Relaxed structures: Ta8W

Shear strain was applied to Ta8W between [100] and [001]. The strain is the decrease of the right angle between them, in hundredths of a radian. Only the atoms relaxed in the strained cells.

Ta8W (I4/mmm), relaxed in PBEsol (GPAW):
{"group": "I4/mmm", "cell": {"a": 9.814, "c": 3.262}, "sites": [["Ta", "8h", 0.1634, 0.1634, 0.5], ["Ta", "8i", 0, 0.3342, 0], ["W", "2a", 0, 0, 0]]}

Ta8W (I4/mmm), +1.8% shear strain between [100] and [001], relaxed in r2SCAN (VASP):
{"group": "C2/m", "cell": {"a": 10.366, "b": 9.892, "c": 3.281, "beta": 107.42}, "sites": [["Ta", "4g", 0, 0.3346, 0], ["Ta", "4i", 0.1654, 0.5, 0.6648], ["Ta", "8j", 0.1631, 0.1631, 0.6639], ["W", "2a", 0, 0, 0]]}

Ta8W (I4/mmm), +1.8% shear strain between [100] and [001], relaxed in PBEsol (GPAW):
{"group": "C2/m", "cell": {"a": 10.286, "b": 9.814, "c": 3.262, "beta": 107.46}, "sites": [["Ta", "4g", 0, 0.3342, 0], ["Ta", "4i", 0.1658, 0.5, 0.6653], ["Ta", "8j", 0.1634, 0.1634, 0.6641], ["W", "2a", 0, 0, 0]]}

Ta8W (I4/mmm), +3.6% shear strain between [100] and [001], relaxed in r2SCAN (VASP):
{"group": "C2/m", "cell": {"a": 10.311, "b": 9.892, "c": 3.281, "beta": 106.48}, "sites": [["Ta", "4g", 0, 0.3345, 0], ["Ta", "4i", 0.1655, 0.5, 0.6644], ["Ta", "8j", 0.1631, 0.1631, 0.6646], ["W", "2a", 0, 0, 0]]}

Ta8W (I4/mmm), +3.6% shear strain between [100] and [001], relaxed in PBEsol (GPAW):
{"group": "C2/m", "cell": {"a": 10.232, "b": 9.814, "c": 3.263, "beta": 106.52}, "sites": [["Ta", "4g", 0, 0.3341, 0], ["Ta", "4i", 0.1658, 0.5, 0.665], ["Ta", "8j", 0.1634, 0.1634, 0.6646], ["W", "2a", 0, 0, 0]]}

Ta8W (I4/mmm), +5.4% shear strain between [100] and [001], relaxed in r2SCAN (VASP):
{"group": "C2/m", "cell": {"a": 10.256, "b": 9.892, "c": 3.282, "beta": 105.54}, "sites": [["Ta", "4g", 0, 0.3344, 0], ["Ta", "4i", 0.1656, 0.5, 0.6642], ["Ta", "8j", 0.163, 0.163, 0.6653], ["W", "2a", 0, 0, 0]]}

Ta8W (I4/mmm), +5.4% shear strain between [100] and [001], relaxed in PBEsol (GPAW):
{"group": "C2/m", "cell": {"a": 10.177, "b": 9.814, "c": 3.263, "beta": 105.58}, "sites": [["Ta", "4g", 0, 0.334, 0], ["Ta", "4i", 0.1659, 0.5, 0.6649], ["Ta", "8j", 0.1634, 0.1633, 0.6651], ["W", "2a", 0, 0, 0]]}
